Relaxed structures: TiCoSi

Films of TiCoSi with (100) faces were cut to different thicknesses. Each has the bulk's composition, and bare surfaces. Indices refer to the conventional cell of the ordered crystal (Pnma). The in-plane lattice was held at the bulk's, and all atoms relaxed.

The (100) surface of TiCoSi (Pnma), 6.1 Å film, relaxed in PBEsol (VASP):
12
Lattice="3.6749 0 0 0 6.8118 0 0 0 18.778" pbc="T T F"
Si 0.919 0.472 6.505
Co 2.756 6.438 7.303
Ti 2.756 1.997 7.7
Ti 0.919 4.948 8
Co 0.919 0.47 8.907
Si 0.919 2.705 9.275
Si 2.756 6.111 9.503
Co 2.756 3.876 9.871
Ti 2.756 1.542 10.779
Ti 0.919 5.403 11.078
Co 0.919 3.032 11.475
Si 2.756 3.878 12.273

The (100) surface of TiCoSi (Pnma), 9.1 Å film, relaxed in PBEsol (VASP):
18
Lattice="3.6749 0 0 0 6.8118 0 0 0 21.8062" pbc="T T F"
Si 0.919 0.536 6.527
Co 2.756 6.417 7.237
Ti 2.756 2.049 7.752
Ti 0.919 4.868 7.899
Co 0.919 0.421 8.885
Si 0.919 2.702 9.411
Si 2.756 6.015 9.371
Co 2.756 3.852 10.059
Ti 2.756 1.403 10.761
Ti 0.919 5.409 11.045
Co 0.919 2.959 11.747
Si 0.919 0.796 12.436
Si 2.756 4.11 12.395
Co 2.756 6.39 12.921
Ti 2.756 1.944 13.907
Ti 0.919 4.763 14.054
Co 0.919 0.394 14.569
Si 2.756 6.276 15.279

The (100) surface of TiCoSi (Pnma), 12.1 Å film, relaxed in PBEsol (VASP):
24
Lattice="3.6749 0 0 0 6.8118 0 0 0 24.8344" pbc="T T F"
Si 0.919 0.481 6.452
Co 2.756 6.407 7.196
Ti 2.756 1.975 7.795
Ti 0.919 4.862 7.939
Co 0.919 0.46 8.819
Si 0.919 2.692 9.445
Si 2.756 6.056 9.355
Co 2.756 3.871 10.009
Ti 2.756 1.381 10.821
Ti 0.919 5.516 11.023
Co 0.919 2.98 11.753
Si 2.756 4.191 12.276
Si 0.919 0.786 12.559
Co 2.756 6.386 13.081
Ti 2.756 2.11 13.812
Ti 0.919 4.787 14.013
Co 0.919 0.465 14.825
Si 2.756 6.098 15.389
Si 0.919 2.65 15.48
Co 2.756 3.866 16.015
Ti 2.756 1.456 16.896
Ti 0.919 5.381 17.04
Co 0.919 3.001 17.638
Si 2.756 3.887 18.383
